Relaxed structures: ZrSnS3Te

One point defect at a time was put into ZrSnS3Te: S vacancy (site 2 of 3); Li interstitial. The perfect cell has 24 atoms. Its lattice was held, and the atoms relaxed.

ZrSnS3Te (P3m1), relaxed in r2SCAN+D3(BJ):
{"group": "P3m1", "cell": {"a": 3.741, "c": 12.387}, "sites": [["S", "1a", 0, 0, 0.5064], ["S", "1a", 0, 0, 0.983], ["S", "1b", "1/3", "2/3", 0.7513], ["Sn", "1c", "2/3", "1/3", 0.8669], ["Te", "1c", "2/3", "1/3", 0.2429], ["Zr", "1b", "1/3", "2/3", 0.3994]]}

ZrSnS3Te (P3m1), relaxed in rVV10:
{"group": "P3m1", "cell": {"a": 3.799, "c": 12.29}, "sites": [["S", "1a", 0, 0, 0.5081], ["S", "1a", 0, 0, 0.9872], ["S", "1b", "1/3", "2/3", 0.7471], ["Sn", "1c", "2/3", "1/3", 0.8666], ["Te", "1c", "2/3", "1/3", 0.24], ["Zr", "1b", "1/3", "2/3", 0.4009]]}

A neutral S vacancy (site 2 of 3) in ZrSnS3Te (P3m1), 24-atom cell, relaxed in r2SCAN+D3(BJ):
23
Lattice="7.481 0 0 -3.7405 6.4788 0 0 0 12.3875" pbc="T T T"
S 3.737 2.234 0.238
S -1.692 5.138 0.157
S 1.685 5.138 0.157
Sn -0.003 0.216 1.035
Sn 3.737 0.036 1.618
Sn 2.031 3.383 1.888
Sn 5.443 3.383 1.888
S 1.87 1.173 2.996
S 5.604 1.173 2.996
S -0.003 4.335 3.143
S 3.737 4.716 3.076
S -0.003 2.096 6.131
S 3.737 2.109 6.14
S -1.883 5.331 6.148
S 1.876 5.331 6.148
Zr 1.869 1.016 7.454
Zr 5.605 1.016 7.454
Zr 3.737 4.25 7.499
Zr -0.003 4.255 7.469
Te 1.855 3.162 9.409
Te 5.619 3.162 9.409
Te -0.003 6.421 9.398
Te 3.737 6.424 9.415

A neutral S vacancy (site 2 of 3) in ZrSnS3Te (P3m1), 24-atom cell, relaxed in rVV10:
23
Lattice="7.5976 0 0 -3.7988 6.5797 0 0 0 12.2903" pbc="T T T"
S -1.703 5.199 0.099
S 1.697 5.199 0.099
S 3.795 2.27 0.193
Sn -0.003 0.208 0.969
Sn 3.795 0.049 1.611
Sn 2.055 3.442 1.894
Sn 5.536 3.442 1.894
S 1.874 1.191 3.01
S 5.717 1.191 3.01
S 3.795 4.798 3.096
S -0.003 4.419 3.186
S -0.003 2.129 6.061
S 3.795 2.146 6.069
S -1.916 5.413 6.084
S 1.909 5.413 6.084
Zr 1.9 1.034 7.37
Zr 5.691 1.034 7.37
Zr -0.003 4.324 7.395
Zr 3.795 4.313 7.438
Te 1.881 3.206 9.37
Te 5.71 3.206 9.37
Te -0.003 6.524 9.354
Te 3.795 6.53 9.371

A neutral Li interstitial in ZrSnS3Te (P3m1), 24-atom cell, relaxed in r2SCAN+D3(BJ):
{"group": "P3m1", "cell": {"a": 7.481, "c": 12.387}, "sites": [["Li", "1a", 0, 0, 0.8987], ["S", "1a", 0, 0, 0.2522], ["S", "1b", "1/3", "2/3", 0.0198], ["S", "1b", "1/3", "2/3", 0.4911], ["S", "3d", 0.0032, 0.5016, 0.2522], ["S", "3d", 0.3238, 0.1619, 0.0179], ["S", "3d", 0.3327, 0.1664, 0.4888], ["Sn", "1c", "2/3", "1/3", 0.1382], ["Sn", "3d", 0.1671, 0.3342, 0.1373], ["Te", "1c", "2/3", "1/3", 0.7538], ["Te", "3d", 0.1688, 0.3376, 0.7525], ["Zr", "1a", 0, 0, 0.597], ["Zr", "3d", 0.5012, 0.0024, 0.5965]]}

A neutral Li interstitial in ZrSnS3Te (P3m1), 24-atom cell, relaxed in rVV10:
{"group": "P3m1", "cell": {"a": 7.598, "c": 12.29}, "sites": [["Li", "1a", 0, 0, 0.9019], ["S", "1a", 0, 0, 0.2563], ["S", "1b", "1/3", "2/3", 0.0155], ["S", "1b", "1/3", "2/3", 0.4895], ["S", "3d", 0.0053, 0.5027, 0.2571], ["S", "3d", 0.3238, 0.1619, 0.014], ["S", "3d", 0.3326, 0.1663, 0.4869], ["Sn", "1c", "2/3", "1/3", 0.1411], ["Sn", "3d", 0.1672, 0.3343, 0.1373], ["Te", "1c", "2/3", "1/3", 0.7559], ["Te", "3d", 0.1692, 0.3383, 0.7541], ["Zr", "1a", 0, 0, 0.5951], ["Zr", "3d", 0.5013, 0.0026, 0.5944]]}
